Relaxed structures: Sc3InN4

One point defect at a time was put into Sc3InN4: N vacancy (next to 6 Sc); In vacancy; In-on-Sc antisite. The perfect cell has 32 atoms. Its lattice was held, and the atoms relaxed.

A neutral N vacancy (next to 6 Sc) in Sc3InN4 (Pm-3m), 32-atom cell, relaxed in LDA:
{"group": "Im-3m", "cell": {"a": 8.958}, "sites": [["In", "8c", 0.25, 0.25, 0.25], ["N", "6b", 0, 0, 0.5], ["N", "24h", 0, 0.2488, 0.2488], ["Sc", "12d", 0, 0.25, 0.5], ["Sc", "12e", 0, 0, 0.2591]]}

A neutral In vacancy in Sc3InN4 (Pm-3m), 32-atom cell, spin-polarized, relaxed in LDA:
{"group": "Im-3m", "cell": {"a": 8.958}, "sites": [["In", "6b", 0, 0, 0.5], ["N", "8c", 0.25, 0.25, 0.25], ["N", "12d", 0, 0.25, 0.5], ["N", "12e", 0, 0, 0.2574], ["Sc", "24h", 0, 0.2465, 0.2465]]}

A neutral In-on-Sc antisite in Sc3InN4 (Pm-3m), 32-atom cell, relaxed in LDA:
{"group": "I4/mmm", "cell": {"a": 8.958, "c": 8.958}, "sites": [["In", "2b", 0, 0, 0.5], ["In", "8h", 0.2485, 0.2485, 0], ["N", "4d", 0, 0.5, 0.25], ["N", "4e", 0, 0, 0.2405], ["N", "8f", 0.25, 0.25, 0.25], ["N", "8i", 0, 0.2513, 0], ["N", "8j", 0, 0.2544, 0.5], ["Sc", "2a", 0, 0, 0], ["Sc", "4c", 0, 0.5, 0], ["Sc", "16n", 0, 0.2502, 0.2494]]}
